Relaxed structures: Ti2Rh2CoCuAl2

In Ti2Rh2CoCuAl2, one Co atom in 4 was replaced by Ni or Ir. All runs used one cell of 32 atoms, in which the atoms and the lattice relaxed.

Ti2Rh2CoCuAl2 (P-4m2), spin-polarized, relaxed in r2SCAN:
{"group": "P-4m2", "cell": {"a": 4.247, "c": 6.025}, "sites": [["Al", "2g", 0, 0.5, 0.7512], ["Co", "1a", 0, 0, 0], ["Cu", "1c", 0.5, 0.5, 0.5], ["Rh", "1b", 0.5, 0.5, 0], ["Rh", "1d", 0, 0, 0.5], ["Ti", "2g", 0, 0.5, 0.2448]]}

Ni substituting for Co in Ti2Rh2CoCuAl2 (P-4m2), 1 in 4, spin-polarized, relaxed in r2SCAN:
{"group": "I-4m2", "cell": {"a": 8.499, "c": 12.049}, "sites": [["Al", "8i", 0, 0.2497, 0.3756], ["Al", "8i", 0, 0.2511, 0.875], ["Co", "2b", 0, 0, 0.5], ["Co", "4f", 0, 0.5, 0.0003], ["Cu", "8h", 0.2496, 0.2504, 0.75], ["Ni", "2a", 0, 0, 0], ["Rh", "2c", 0, 0.5, 0.25], ["Rh", "2d", 0, 0.5, 0.75], ["Rh", "4e", 0, 0, 0.2491], ["Rh", "8g", 0.249, 0.249, 0], ["Ti", "8i", 0, 0.2506, 0.6226], ["Ti", "8i", 0, 0.252, 0.1235]]}

Ni substituting for Co in Ti2Rh2CoCuAl2 (P-4m2), 1 in 4, spin-polarized, relaxed in PBEsol (doubtful: the cells may be in different spin or electronic states, so their differences needn't come from the stated change):
{"group": "I-4m2", "cell": {"a": 8.45, "c": 11.971}, "sites": [["Al", "8i", 0, 0.2496, 0.3749], ["Al", "8i", 0, 0.2499, 0.8751], ["Co", "2b", 0, 0, 0.5], ["Co", "4f", 0, 0.5, 0.0001], ["Cu", "8h", 0.2496, 0.2504, 0.75], ["Ni", "2a", 0, 0, 0], ["Rh", "2c", 0, 0.5, 0.25], ["Rh", "2d", 0, 0.5, 0.75], ["Rh", "4e", 0, 0, 0.2503], ["Rh", "8g", 0.2492, 0.2492, 0.5], ["Ti", "8i", 0, 0.2491, 0.6219], ["Ti", "8i", 0, 0.2509, 0.1223]]}

Ir substituting for Co in Ti2Rh2CoCuAl2 (P-4m2), 1 in 4, spin-polarized, relaxed in r2SCAN:
{"group": "I-4m2", "cell": {"a": 8.518, "c": 12.071}, "sites": [["Al", "8i", 0, 0.2486, 0.3761], ["Al", "8i", 0, 0.253, 0.8741], ["Co", "2b", 0, 0, 0.5], ["Co", "4f", 0, 0.5, 0.0005], ["Cu", "8h", 0.2499, 0.2501, 0.75], ["Ir", "2a", 0, 0, 0], ["Rh", "2c", 0, 0.5, 0.25], ["Rh", "2d", 0, 0.5, 0.75], ["Rh", "4e", 0, 0, 0.2494], ["Rh", "8g", 0.2492, 0.2492, 0], ["Ti", "8i", 0, 0.2498, 0.6222], ["Ti", "8i", 0, 0.2543, 0.1246]]}

Ir substituting for Co in Ti2Rh2CoCuAl2 (P-4m2), 1 in 4, spin-polarized, relaxed in PBEsol:
{"group": "I-4m2", "cell": {"a": 8.473, "c": 11.999}, "sites": [["Al", "8i", 0, 0.2483, 0.3756], ["Al", "8i", 0, 0.2533, 0.8732], ["Co", "2b", 0, 0, 0.5], ["Co", "4f", 0, 0.5, 0.0007], ["Cu", "8h", 0.2497, 0.2503, 0.75], ["Ir", "2a", 0, 0, 0], ["Rh", "2c", 0, 0.5, 0.25], ["Rh", "2d", 0, 0.5, 0.75], ["Rh", "4e", 0, 0, 0.2497], ["Rh", "8g", 0.2492, 0.2492, 0], ["Ti", "8i", 0, 0.2496, 0.6217], ["Ti", "8i", 0, 0.2549, 0.1244]]}
